Relaxed structures: Co

Films of Co with (001) faces were cut to different thicknesses. Each has the bulk's composition, and bare surfaces. The in-plane lattice was held at the bulk's, and all atoms relaxed.

The (001) surface of Co (Fm-3m), 3.5 Å film, spin-polarized, relaxed in PBEsol (VASP):
2
Lattice="2.4496 0 0 0 2.4496 0 0 0 14.7548" pbc="T T F"
Co 1.225 1.225 6.596
Co 0 0 8.159

The (001) surface of Co (Fm-3m), 8.8 Å film, spin-polarized, relaxed in PBEsol (VASP):
5
Lattice="2.4496 0 0 0 2.4496 0 0 0 20.0192" pbc="T T F"
Co 1.225 1.225 6.594
Co 0 0 8.264
Co 1.225 1.225 10.01
Co 0 0 11.755
Co 1.225 1.225 13.425

The (001) surface of Co (Fm-3m), 14.0 Å film, spin-polarized, relaxed in PBEsol (VASP):
8
Lattice="2.4496 0 0 0 2.4496 0 0 0 25.2837" pbc="T T F"
Co 1.225 1.225 6.646
Co 0 0 8.305
Co 1.225 1.225 10.059
Co 0 0 11.774
Co 1.225 1.225 13.509
Co 0 0 15.225
Co 1.225 1.225 16.978
Co 0 0 18.638

The (001) surface of Co (Fm-3m), 19.3 Å film, spin-polarized, relaxed in PBEsol (VASP):
11
Lattice="2.4496 0 0 0 2.4496 0 0 0 30.5481" pbc="T T F"
Co 1.225 1.225 6.679
Co 0 0 8.341
Co 1.225 1.225 10.095
Co 0 0 11.814
Co 1.225 1.225 13.546
Co 0 0 15.274
Co 1.225 1.225 17.002
Co 0 0 18.734
Co 1.225 1.225 20.454
Co 0 0 22.207
Co 1.225 1.225 23.869
